Relaxed structures: Ba2LuBiO6

One point defect at a time was put into Ba2LuBiO6: O vacancy; Ba vacancy. The perfect cell has 30 atoms. Its lattice was held, and the atoms relaxed.

Ba2LuBiO6 (Fm-3m), relaxed in r2SCAN:
{"group": "Fm-3m", "cell": {"a": 8.532}, "sites": [["Ba", "8c", 0.25, 0.25, 0.25], ["Bi", "4b", 0, 0, 0.5], ["Lu", "4a", 0, 0, 0], ["O", "24e", 0, 0, 0.2547]]}

Ba2LuBiO6 (Fm-3m), relaxed in r2SCAN+D3(BJ):
{"group": "Fm-3m", "cell": {"a": 8.507}, "sites": [["Ba", "8c", 0.25, 0.25, 0.25], ["Bi", "4b", 0, 0, 0.5], ["Lu", "4a", 0, 0, 0], ["O", "24e", 0, 0, 0.2546]]}

A neutral O vacancy in Ba2LuBiO6 (Fm-3m), 30-atom cell, relaxed in r2SCAN:
{"group": "Fmm2", "cell": {"a": 8.532, "b": 25.597, "c": 8.532}, "sites": [["Ba", "8b", 0.25, 0.25, 0.0862], ["Ba", "16e", 0.2392, 0.0867, 0.6001], ["Bi", "4a", 0, 0, 0.8453], ["Bi", "8c", 0, 0.167, 0.3345], ["Lu", "4a", 0, 0, 0.3558], ["Lu", "8c", 0, 0.1675, 0.8386], ["O", "4a", 0, 0, 0.5947], ["O", "8c", 0, 0.0847, 0.3269], ["O", "8c", 0, 0.0853, 0.8165], ["O", "8c", 0, 0.1673, 0.09], ["O", "8c", 0, 0.1674, 0.5791], ["O", "8c", 0, 0.248, 0.3332], ["O", "8d", 0.2402, 0, 0.2903], ["O", "16e", 0.2449, 0.1675, 0.3334]]}

A neutral O vacancy in Ba2LuBiO6 (Fm-3m), 30-atom cell, relaxed in PBEsol:
{"group": "Fmm2", "cell": {"a": 8.497, "b": 25.492, "c": 8.497}, "sites": [["Ba", "8b", 0.25, 0.25, 0.0877], ["Ba", "16e", 0.2381, 0.0868, 0.6035], ["Bi", "4a", 0, 0, 0.8451], ["Bi", "8c", 0, 0.1669, 0.3351], ["Lu", "4a", 0, 0, 0.3544], ["Lu", "8c", 0, 0.1676, 0.8399], ["O", "4a", 0, 0, 0.5928], ["O", "8c", 0, 0.0843, 0.3247], ["O", "8c", 0, 0.0855, 0.8144], ["O", "8c", 0, 0.1674, 0.5808], ["O", "8c", 0, 0.1676, 0.0896], ["O", "8c", 0, 0.2483, 0.3332], ["O", "8d", 0.2398, 0, 0.2857], ["O", "16e", 0.2461, 0.1675, 0.333]]}

A neutral O vacancy in Ba2LuBiO6 (Fm-3m), 30-atom cell, relaxed in r2SCAN+D3(BJ):
{"group": "Fmm2", "cell": {"a": 8.507, "b": 25.522, "c": 8.507}, "sites": [["Ba", "8b", 0.25, 0.25, 0.0859], ["Ba", "16e", 0.2394, 0.0865, 0.5995], ["Bi", "4a", 0, 0, 0.8474], ["Bi", "8c", 0, 0.167, 0.3342], ["Lu", "4a", 0, 0, 0.3561], ["Lu", "8c", 0, 0.1675, 0.8383], ["O", "4a", 0, 0, 0.5955], ["O", "8c", 0, 0.0846, 0.3259], ["O", "8c", 0, 0.0852, 0.8173], ["O", "8c", 0, 0.1671, 0.579], ["O", "8c", 0, 0.1674, 0.0897], ["O", "8c", 0, 0.248, 0.3332], ["O", "8d", 0.2408, 0, 0.2918], ["O", "16e", 0.245, 0.1675, 0.3332]]}

A neutral Ba vacancy in Ba2LuBiO6 (Fm-3m), 30-atom cell, spin-polarized, relaxed in r2SCAN:
{"group": "I-4m2", "cell": {"a": 6.033, "c": 25.597}, "sites": [["Ba", "2c", 0, 0.5, 0.25], ["Ba", "4f", 0, 0.5, 0.0828], ["Ba", "4f", 0, 0.5, 0.586], ["Bi", "2b", 0, 0, 0.5], ["Bi", "4e", 0, 0, 0.1676], ["Lu", "2a", 0, 0, 0], ["Lu", "4e", 0, 0, 0.3308], ["O", "4e", 0, 0, 0.0847], ["O", "4e", 0, 0, 0.2479], ["O", "4e", 0, 0, 0.4182], ["O", "8g", 0.2456, 0.2456, 0.5], ["O", "16j", 0.2362, 0.2544, 0.162]]}

A neutral Ba vacancy in Ba2LuBiO6 (Fm-3m), 30-atom cell, spin-polarized, relaxed in PBEsol:
{"group": "I-4m2", "cell": {"a": 6.008, "c": 25.492}, "sites": [["Ba", "2a", 0, 0, 0], ["Ba", "4e", 0, 0, 0.1666], ["Ba", "4e", 0, 0, 0.3363], ["Bi", "2c", 0, 0.5, 0.25], ["Bi", "4f", 0, 0.5, 0.5825], ["Lu", "2d", 0, 0.5, 0.75], ["Lu", "4f", 0, 0.5, 0.0809], ["O", "4f", 0, 0.5, 0.1679], ["O", "4f", 0, 0.5, 0.5018], ["O", "4f", 0, 0.5, 0.6657], ["O", "8h", 0.2465, 0.2535, 0.25], ["O", "16j", 0.2368, 0.244, 0.9112]]}

A neutral Ba vacancy in Ba2LuBiO6 (Fm-3m), 30-atom cell, spin-polarized, relaxed in r2SCAN+D3(BJ):
{"group": "I-4m2", "cell": {"a": 6.016, "c": 25.522}, "sites": [["Ba", "2a", 0, 0, 0], ["Ba", "4e", 0, 0, 0.1671], ["Ba", "4e", 0, 0, 0.336], ["Bi", "2c", 0, 0.5, 0.25], ["Bi", "4f", 0, 0.5, 0.5824], ["Lu", "2d", 0, 0.5, 0.75], ["Lu", "4f", 0, 0.5, 0.0808], ["O", "4f", 0, 0.5, 0.1682], ["O", "4f", 0, 0.5, 0.5021], ["O", "4f", 0, 0.5, 0.6654], ["O", "8h", 0.2457, 0.2543, 0.25], ["O", "16j", 0.2364, 0.2455, 0.912]]}
